Relaxed structures: TaSiC2

Biaxial strain was applied to TaSiC2 in the (0001) plane. Positive strain is tensile. Indices refer to the conventional cell of the ordered crystal (P3m1). The atoms and the rest of the lattice relaxed, so that the only stress is the imposed one.

TaSiC2 (P3m1), relaxed in PBE (GPAW):
{"group": "P3m1", "cell": {"a": 3.226, "c": 16.481}, "sites": [["C", "1a", 0, 0, 0.1171], ["C", "1a", 0, 0, 0.6327], ["C", "1b", "1/3", "2/3", 0.2684], ["C", "1b", "1/3", "2/3", 0.9641], ["C", "1c", "2/3", "1/3", 0.4488], ["C", "1c", "2/3", "1/3", 0.8129], ["Si", "1a", 0, 0, 0.0002], ["Si", "1b", "1/3", "2/3", 0.1529], ["Si", "1b", "1/3", "2/3", 0.847], ["Ta", "1a", 0, 0, 0.5045], ["Ta", "1c", "2/3", "1/3", 0.3241], ["Ta", "1c", "2/3", "1/3", 0.6812]]}

TaSiC2 (P3m1), relaxed in AM05 (VASP):
{"group": "P3m1", "cell": {"a": 3.198, "c": 16.352}, "sites": [["C", "1a", 0, 0, 0.1171], ["C", "1a", 0, 0, 0.6327], ["C", "1b", "1/3", "2/3", 0.2684], ["C", "1b", "1/3", "2/3", 0.964], ["C", "1c", "2/3", "1/3", 0.4488], ["C", "1c", "2/3", "1/3", 0.8129], ["Si", "1a", 0, 0, 0.0001], ["Si", "1b", "1/3", "2/3", 0.1527], ["Si", "1b", "1/3", "2/3", 0.8467], ["Ta", "1a", 0, 0, 0.5049], ["Ta", "1c", "2/3", "1/3", 0.3242], ["Ta", "1c", "2/3", "1/3", 0.6814]]}

TaSiC2 (P3m1), +0.5% biaxial strain in the (0001) plane, relaxed in PBE (GPAW):
{"group": "P3m1", "cell": {"a": 3.243, "c": 16.434}, "sites": [["C", "1a", 0, 0, 0.1173], ["C", "1a", 0, 0, 0.6329], ["C", "1b", "1/3", "2/3", 0.269], ["C", "1b", "1/3", "2/3", 0.964], ["C", "1c", "2/3", "1/3", 0.4493], ["C", "1c", "2/3", "1/3", 0.8126], ["Si", "1a", 0, 0, 0.0001], ["Si", "1b", "1/3", "2/3", 0.1531], ["Si", "1b", "1/3", "2/3", 0.8466], ["Ta", "1a", 0, 0, 0.5043], ["Ta", "1c", "2/3", "1/3", 0.3241], ["Ta", "1c", "2/3", "1/3", 0.6806]]}

TaSiC2 (P3m1), +0.5% biaxial strain in the (0001) plane, relaxed in AM05 (VASP):
{"group": "P3m1", "cell": {"a": 3.214, "c": 16.303}, "sites": [["C", "1a", 0, 0, 0.1173], ["C", "1a", 0, 0, 0.6329], ["C", "1b", "1/3", "2/3", 0.269], ["C", "1b", "1/3", "2/3", 0.9639], ["C", "1c", "2/3", "1/3", 0.4493], ["C", "1c", "2/3", "1/3", 0.8126], ["Si", "1a", 0, 0, 0], ["Si", "1b", "1/3", "2/3", 0.1529], ["Si", "1b", "1/3", "2/3", 0.8463], ["Ta", "1a", 0, 0, 0.5047], ["Ta", "1c", "2/3", "1/3", 0.3242], ["Ta", "1c", "2/3", "1/3", 0.6808]]}

TaSiC2 (P3m1), +1% biaxial strain in the (0001) plane, relaxed in PBE (GPAW):
{"group": "P3m1", "cell": {"a": 3.259, "c": 16.387}, "sites": [["C", "1a", 0, 0, 0.1175], ["C", "1a", 0, 0, 0.633], ["C", "1b", "1/3", "2/3", 0.2696], ["C", "1b", "1/3", "2/3", 0.9638], ["C", "1c", "2/3", "1/3", 0.4498], ["C", "1c", "2/3", "1/3", 0.8122], ["Si", "1a", 0, 0, 0], ["Si", "1b", "1/3", "2/3", 0.1533], ["Si", "1b", "1/3", "2/3", 0.8461], ["Ta", "1a", 0, 0, 0.5041], ["Ta", "1c", "2/3", "1/3", 0.3242], ["Ta", "1c", "2/3", "1/3", 0.68]]}

TaSiC2 (P3m1), +1% biaxial strain in the (0001) plane, relaxed in AM05 (VASP):
{"group": "P3m1", "cell": {"a": 3.23, "c": 16.254}, "sites": [["C", "1a", 0, 0, 0.1175], ["C", "1a", 0, 0, 0.6331], ["C", "1b", "1/3", "2/3", 0.2697], ["C", "1b", "1/3", "2/3", 0.9638], ["C", "1c", "2/3", "1/3", 0.4498], ["C", "1c", "2/3", "1/3", 0.8123], ["Si", "1a", 0, 0, 0.9998], ["Si", "1b", "1/3", "2/3", 0.1531], ["Si", "1b", "1/3", "2/3", 0.8459], ["Ta", "1a", 0, 0, 0.5045], ["Ta", "1c", "2/3", "1/3", 0.3243], ["Ta", "1c", "2/3", "1/3", 0.6802]]}

TaSiC2 (P3m1), +1.5% biaxial strain in the (0001) plane, relaxed in PBE (GPAW):
{"group": "P3m1", "cell": {"a": 3.275, "c": 16.339}, "sites": [["C", "1a", 0, 0, 0.1177], ["C", "1a", 0, 0, 0.6332], ["C", "1b", "1/3", "2/3", 0.2703], ["C", "1b", "1/3", "2/3", 0.9637], ["C", "1c", "2/3", "1/3", 0.4503], ["C", "1c", "2/3", "1/3", 0.8119], ["Si", "1a", 0, 0, 0.9999], ["Si", "1b", "1/3", "2/3", 0.1536], ["Si", "1b", "1/3", "2/3", 0.8457], ["Ta", "1a", 0, 0, 0.5039], ["Ta", "1c", "2/3", "1/3", 0.3243], ["Ta", "1c", "2/3", "1/3", 0.6794]]}

TaSiC2 (P3m1), +1.5% biaxial strain in the (0001) plane, relaxed in AM05 (VASP):
{"group": "P3m1", "cell": {"a": 3.246, "c": 16.205}, "sites": [["C", "1a", 0, 0, 0.1177], ["C", "1a", 0, 0, 0.6332], ["C", "1b", "1/3", "2/3", 0.2703], ["C", "1b", "1/3", "2/3", 0.9637], ["C", "1c", "2/3", "1/3", 0.4504], ["C", "1c", "2/3", "1/3", 0.8119], ["Si", "1a", 0, 0, 0.9997], ["Si", "1b", "1/3", "2/3", 0.1533], ["Si", "1b", "1/3", "2/3", 0.8454], ["Ta", "1a", 0, 0, 0.5042], ["Ta", "1c", "2/3", "1/3", 0.3244], ["Ta", "1c", "2/3", "1/3", 0.6795]]}

TaSiC2 (P3m1), +1.5% biaxial strain in the (0001) plane, other dimensions held, relaxed in PBE (GPAW):
{"group": "P3m1", "cell": {"a": 3.275, "c": 16.481}, "sites": [["C", "1a", 0, 0, 0.1176], ["C", "1a", 0, 0, 0.6329], ["C", "1b", "1/3", "2/3", 0.2701], ["C", "1b", "1/3", "2/3", 0.9638], ["C", "1c", "2/3", "1/3", 0.4499], ["C", "1c", "2/3", "1/3", 0.8118], ["Si", "1a", 0, 0, 0.0001], ["Si", "1b", "1/3", "2/3", 0.1537], ["Si", "1b", "1/3", "2/3", 0.8461], ["Ta", "1a", 0, 0, 0.5039], ["Ta", "1c", "2/3", "1/3", 0.3244], ["Ta", "1c", "2/3", "1/3", 0.6795]]}

TaSiC2 (P3m1), +1.5% biaxial strain in the (0001) plane, other dimensions held, relaxed in AM05 (VASP):
{"group": "P3m1", "cell": {"a": 3.246, "c": 16.349}, "sites": [["C", "1a", 0, 0, 0.1176], ["C", "1a", 0, 0, 0.6329], ["C", "1b", "1/3", "2/3", 0.2701], ["C", "1b", "1/3", "2/3", 0.9637], ["C", "1c", "2/3", "1/3", 0.45], ["C", "1c", "2/3", "1/3", 0.8117], ["Si", "1a", 0, 0, 0], ["Si", "1b", "1/3", "2/3", 0.1535], ["Si", "1b", "1/3", "2/3", 0.8458], ["Ta", "1a", 0, 0, 0.5043], ["Ta", "1c", "2/3", "1/3", 0.3245], ["Ta", "1c", "2/3", "1/3", 0.6797]]}
